Relaxed structures: La2CuSi

Films of La2CuSi with (110) faces were cut to different thicknesses. Each has the bulk's composition, and bare surfaces. Indices refer to the conventional cell of the ordered crystal (P4/mmm). The in-plane lattice was held at the bulk's, and all atoms relaxed.

The (110) surface of La2CuSi (P4/mmm), 5.1 Å film, relaxed in PBE (VASP):
8
Lattice="7.5286 0 0 0 5.1466 0 0 0 15.573" pbc="T T F"
La 2.052 2.573 6.438
La 5.477 2.573 6.438
Si 3.764 0 6.465
Cu 0 0 7.132
Cu 0 2.573 8.441
La 2.052 0 9.135
La 5.477 0 9.135
Si 3.764 2.573 9.108

The (110) surface of La2CuSi (P4/mmm), 7.7 Å film, relaxed in PBE (VASP):
12
Lattice="7.5286 0 0 0 5.1466 0 0 0 18.146" pbc="T T F"
Si 3.764 0 6.265
La 2.06 2.573 6.521
La 5.468 2.573 6.521
Cu 0 0 6.848
La 1.978 0 9.073
La 5.551 0 9.073
Cu 0 2.573 9.073
Si 3.764 2.573 9.073
Cu 0 0 11.298
La 2.06 2.573 11.625
La 5.468 2.573 11.625
Si 3.764 0 11.881

The (110) surface of La2CuSi (P4/mmm), 10.3 Å film, relaxed in PBE (VASP):
16
Lattice="7.5286 0 0 0 5.1466 0 0 0 20.7191" pbc="T T F"
Si 3.764 0 6.27
La 2.056 2.573 6.446
La 5.473 2.573 6.446
Cu 0 0 6.937
Cu 0 2.573 8.688
Si 3.764 2.573 8.963
La 1.984 0 9.119
La 5.545 0 9.119
La 1.984 2.573 11.601
La 5.545 2.573 11.601
Si 3.764 0 11.756
Cu 0 0 12.031
Cu 0 2.573 13.782
La 2.056 0 14.273
La 5.473 0 14.273
Si 3.764 2.573 14.449
